Relaxed structures: MnFe2Pt2Ni5

A uniaxial stress strained MnFe2Pt2Ni5 along [100]. Positive strain is tensile. Indices refer to the conventional cell of the ordered crystal (P4/mmm). The atoms and the rest of the lattice relaxed, so that the only stress is the imposed one.

MnFe2Pt2Ni5 (P4/mmm), spin-polarized, relaxed in PBEsol (VASP):
{"group": "P4/mmm", "cell": {"a": 2.599, "c": 17.556}, "sites": [["Fe", "2g", 0, 0, 0.095], ["Mn", "1b", 0, 0, 0.5], ["Ni", "1c", 0.5, 0.5, 0], ["Ni", "2h", 0.5, 0.5, 0.1893], ["Ni", "2h", 0.5, 0.5, 0.4039], ["Pt", "2g", 0, 0, 0.2966]]}

MnFe2Pt2Ni5 (P4/mmm), -1% uniaxial strain along [100], spin-polarized, relaxed in PBEsol (VASP):
{"group": "Pmmm", "cell": {"a": 2.573, "b": 2.596, "c": 17.678}, "sites": [["Fe", "2q", 0, 0, 0.095], ["Mn", "1c", 0, 0, 0.5], ["Ni", "1f", 0.5, 0.5, 0], ["Ni", "2t", 0.5, 0.5, 0.1894], ["Ni", "2t", 0.5, 0.5, 0.404], ["Pt", "2q", 0, 0, 0.2967]]}

MnFe2Pt2Ni5 (P4/mmm), -0.5% uniaxial strain along [100], spin-polarized, relaxed in PBEsol (VASP):
{"group": "Pmmm", "cell": {"a": 2.586, "b": 2.598, "c": 17.615}, "sites": [["Fe", "2q", 0, 0, 0.095], ["Mn", "1c", 0, 0, 0.5], ["Ni", "1f", 0.5, 0.5, 0], ["Ni", "2t", 0.5, 0.5, 0.1893], ["Ni", "2t", 0.5, 0.5, 0.404], ["Pt", "2q", 0, 0, 0.2967]]}

MnFe2Pt2Ni5 (P4/mmm), +0.5% uniaxial strain along [100], spin-polarized, relaxed in PBEsol (VASP):
{"group": "Pmmm", "cell": {"a": 2.6, "b": 2.612, "c": 17.493}, "sites": [["Fe", "2q", 0, 0, 0.095], ["Mn", "1c", 0, 0, 0.5], ["Ni", "1f", 0.5, 0.5, 0], ["Ni", "2t", 0.5, 0.5, 0.1892], ["Ni", "2t", 0.5, 0.5, 0.4039], ["Pt", "2q", 0, 0, 0.2966]]}

MnFe2Pt2Ni5 (P4/mmm), +1% uniaxial strain along [100], spin-polarized, relaxed in PBEsol (VASP):
{"group": "Pmmm", "cell": {"a": 2.602, "b": 2.625, "c": 17.429}, "sites": [["Fe", "2q", 0, 0, 0.095], ["Mn", "1c", 0, 0, 0.5], ["Ni", "1f", 0.5, 0.5, 0], ["Ni", "2t", 0.5, 0.5, 0.189], ["Ni", "2t", 0.5, 0.5, 0.4039], ["Pt", "2q", 0, 0, 0.2965]]}

MnFe2Pt2Ni5 (P4/mmm), +1% uniaxial strain along [100], other dimensions held, spin-polarized, relaxed in PBEsol (VASP):
{"group": "Pmmm", "cell": {"a": 2.599, "b": 2.625, "c": 17.556}, "sites": [["Fe", "2q", 0, 0, 0.095], ["Mn", "1c", 0, 0, 0.5], ["Ni", "1f", 0.5, 0.5, 0], ["Ni", "2t", 0.5, 0.5, 0.1892], ["Ni", "2t", 0.5, 0.5, 0.4037], ["Pt", "2q", 0, 0, 0.2965]]}
